Relaxed structures: HfZrAg

In HfZrAg, every Zr atom was replaced by Ti, Mn or Nb. Each began in the structure of HfZrAg, and the atoms and the lattice relaxed within its symmetry.

HfZrAg (I4mm), relaxed in PBEsol (VASP):
{"group": "I4mm", "cell": {"a": 3.198, "c": 11.857}, "sites": [["Ag", "2a", 0, 0, 0.3406], ["Hf", "2a", 0, 0, 0.9988], ["Zr", "2a", 0, 0, 0.6717]]}

HfZrAg (I4mm), relaxed in LDA (GPAW):
{"group": "I4mm", "cell": {"a": 3.163, "c": 11.743}, "sites": [["Ag", "2a", 0, 0, 0.3403], ["Hf", "2a", 0, 0, 0.9984], ["Zr", "2a", 0, 0, 0.6723]]}

HfZrAg (I4mm), relaxed in MS-PBEl (VASP):
{"group": "I4mm", "cell": {"a": 3.236, "c": 11.89}, "sites": [["Ag", "2a", 0, 0, 0.3413], ["Hf", "2a", 0, 0, 0.9984], ["Zr", "2a", 0, 0, 0.6714]]}

HfTiAg (I4mm), relaxed in LDA (GPAW):
{"group": "I4mm", "cell": {"a": 3.036, "c": 11.483}, "sites": [["Ag", "2a", 0, 0, 0.3288], ["Hf", "2a", 0, 0, 0.0082], ["Ti", "2a", 0, 0, 0.6741]]}

HfTiAg (I4mm), relaxed in MS-PBEl (VASP):
{"group": "I4mm", "cell": {"a": 3.102, "c": 11.658}, "sites": [["Ag", "2a", 0, 0, 0.3298], ["Hf", "2a", 0, 0, 0.0078], ["Ti", "2a", 0, 0, 0.6735]]}

HfMnAg (I4mm), spin-polarized, relaxed in LDA (GPAW):
{"group": "I4mm", "cell": {"a": 3.264, "c": 9.018}, "sites": [["Ag", "2a", 0, 0, 0.3305], ["Hf", "2a", 0, 0, 0.015], ["Mn", "2a", 0, 0, 0.6656]]}

HfMnAg (I4mm), spin-polarized, relaxed in MS-PBEl (VASP):
{"group": "I4mm", "cell": {"a": 3.355, "c": 9.37}, "sites": [["Ag", "2a", 0, 0, 0.3316], ["Hf", "2a", 0, 0, 0.0089], ["Mn", "2a", 0, 0, 0.6707]]}

HfNbAg (I4mm), relaxed in LDA (GPAW):
{"group": "I4mm", "cell": {"a": 2.853, "c": 13.103}, "sites": [["Ag", "2a", 0, 0, 0.3348], ["Hf", "2a", 0, 0, 0.0045], ["Nb", "2a", 0, 0, 0.6719]]}

HfNbAg (I4mm), relaxed in r2SCAN (VASP):
{"group": "I4mm", "cell": {"a": 2.919, "c": 13.305}, "sites": [["Ag", "2a", 0, 0, 0.3353], ["Hf", "2a", 0, 0, 0.0055], ["Nb", "2a", 0, 0, 0.6703]]}

HfNbAg (I4mm), relaxed in MS-PBEl (VASP):
{"group": "I4mm", "cell": {"a": 2.91, "c": 13.244}, "sites": [["Ag", "2a", 0, 0, 0.335], ["Hf", "2a", 0, 0, 0.0051], ["Nb", "2a", 0, 0, 0.671]]}

HfNbAg (I4mm), held on the lattice of HfZrAg, relaxed in PBEsol (VASP):
{"group": "I4mm", "cell": {"a": 3.198, "c": 11.857}, "sites": [["Ag", "2a", 0, 0, 0.3334], ["Hf", "2a", 0, 0, 0.004], ["Nb", "2a", 0, 0, 0.6737]]}

HfNbAg (I4mm), held on the lattice of HfZrAg, relaxed in LDA (GPAW):
{"group": "I4mm", "cell": {"a": 3.163, "c": 11.743}, "sites": [["Ag", "2a", 0, 0, 0.3332], ["Hf", "2a", 0, 0, 0.0035], ["Nb", "2a", 0, 0, 0.6744]]}

HfNbAg (I4mm), held on the lattice of HfZrAg, relaxed in r2SCAN (VASP):
{"group": "I4mm", "cell": {"a": 3.231, "c": 11.966}, "sites": [["Ag", "2a", 0, 0, 0.3338], ["Hf", "2a", 0, 0, 0.0042], ["Nb", "2a", 0, 0, 0.6731]]}

HfNbAg (I4mm), held on the lattice of HfZrAg, relaxed in MS-PBEl (VASP):
{"group": "I4mm", "cell": {"a": 3.236, "c": 11.89}, "sites": [["Ag", "2a", 0, 0, 0.3334], ["Hf", "2a", 0, 0, 0.0042], ["Nb", "2a", 0, 0, 0.6735]]}
